Relaxed structures: Ir7In

One point defect at a time was put into Ir7In: Ir vacancy (next to 12 Ir); Ir vacancy (next to 2 In and 10 Ir); B interstitial. The perfect cell has 32 atoms. Its lattice was held, and the atoms relaxed.

A neutral Ir vacancy (next to 12 Ir) in Ir7In (Fm-3m), 32-atom cell, relaxed in r2SCAN:
{"group": "Pm-3m", "cell": {"a": 7.784}, "sites": [["In", "1b", 0.5, 0.5, 0.5], ["In", "3d", 0, 0, 0.5], ["Ir", "3c", 0, 0.5, 0.5], ["Ir", "12i", 0, 0.2509, 0.2509], ["Ir", "12j", 0.2495, 0.2495, 0.5]]}

A neutral Ir vacancy (next to 12 Ir) in Ir7In (Fm-3m), 32-atom cell, relaxed in PBEsol:
{"group": "Pm-3m", "cell": {"a": 7.754}, "sites": [["In", "1b", 0.5, 0.5, 0.5], ["In", "3d", 0, 0, 0.5], ["Ir", "3c", 0, 0.5, 0.5], ["Ir", "12i", 0, 0.2507, 0.2507], ["Ir", "12j", 0.2496, 0.2496, 0.5]]}

A neutral Ir vacancy (next to 2 In and 10 Ir) in Ir7In (Fm-3m), 32-atom cell, relaxed in r2SCAN:
{"group": "Cmmm", "cell": {"a": 11.008, "b": 11.008, "c": 7.784}, "sites": [["In", "4g", 0.2325, 0, 0], ["In", "4j", 0, 0.2542, 0.5], ["Ir", "2b", 0, 0.5, 0], ["Ir", "2c", 0, 0.5, 0.5], ["Ir", "2d", 0, 0, 0.5], ["Ir", "4e", 0.25, 0.25, 0], ["Ir", "4f", 0.25, 0.25, 0.5], ["Ir", "4h", 0.2491, 0, 0.5], ["Ir", "4i", 0, 0.2524, 0], ["Ir", "16r", 0.1229, 0.1268, 0.2537], ["Ir", "16r", 0.1257, 0.3766, 0.2472]]}

A neutral Ir vacancy (next to 2 In and 10 Ir) in Ir7In (Fm-3m), 32-atom cell, relaxed in PBEsol:
{"group": "Cmmm", "cell": {"a": 10.965, "b": 10.965, "c": 7.754}, "sites": [["In", "4g", 0.2324, 0, 0], ["In", "4j", 0, 0.2542, 0.5], ["Ir", "2b", 0, 0.5, 0], ["Ir", "2c", 0, 0.5, 0.5], ["Ir", "2d", 0, 0, 0.5], ["Ir", "4e", 0.25, 0.25, 0], ["Ir", "4f", 0.25, 0.25, 0.5], ["Ir", "4h", 0.2491, 0, 0.5], ["Ir", "4i", 0, 0.2519, 0], ["Ir", "16r", 0.1229, 0.1268, 0.2537], ["Ir", "16r", 0.1258, 0.3766, 0.2472]]}

A neutral B interstitial in Ir7In (Fm-3m), 32-atom cell, relaxed in r2SCAN:
{"group": "P4mm", "cell": {"a": 7.784, "c": 7.784}, "sites": [["B", "1b", 0.5, 0.5, 0.7822], ["In", "1a", 0, 0, 0.4997], ["In", "1b", 0.5, 0.5, 0.4823], ["In", "2c", 0, 0.5, 0.9993], ["Ir", "1a", 0, 0, 0.9985], ["Ir", "1b", 0.5, 0.5, 0.0351], ["Ir", "2c", 0, 0.5, 0.4953], ["Ir", "4d", 0.2474, 0.2474, 0.0004], ["Ir", "4d", 0.2483, 0.2483, 0.4975], ["Ir", "4e", 0, 0.2501, 0.249], ["Ir", "4e", 0, 0.2504, 0.7497], ["Ir", "4f", 0.2399, 0.5, 0.7445], ["Ir", "4f", 0.2437, 0.5, 0.2497]]}

A neutral B interstitial in Ir7In (Fm-3m), 32-atom cell, relaxed in PBEsol:
{"group": "P4mm", "cell": {"a": 7.754, "c": 7.754}, "sites": [["B", "1b", 0.5, 0.5, 0.7799], ["In", "1a", 0, 0, 0.4996], ["In", "1b", 0.5, 0.5, 0.4824], ["In", "2c", 0, 0.5, 0.9997], ["Ir", "1a", 0, 0, 0.9985], ["Ir", "1b", 0.5, 0.5, 0.0338], ["Ir", "2c", 0, 0.5, 0.4956], ["Ir", "4d", 0.2476, 0.2476, 0.0004], ["Ir", "4d", 0.2485, 0.2485, 0.4976], ["Ir", "4e", 0, 0.2501, 0.249], ["Ir", "4e", 0, 0.2501, 0.7498], ["Ir", "4f", 0.2392, 0.5, 0.7448], ["Ir", "4f", 0.244, 0.5, 0.2496]]}
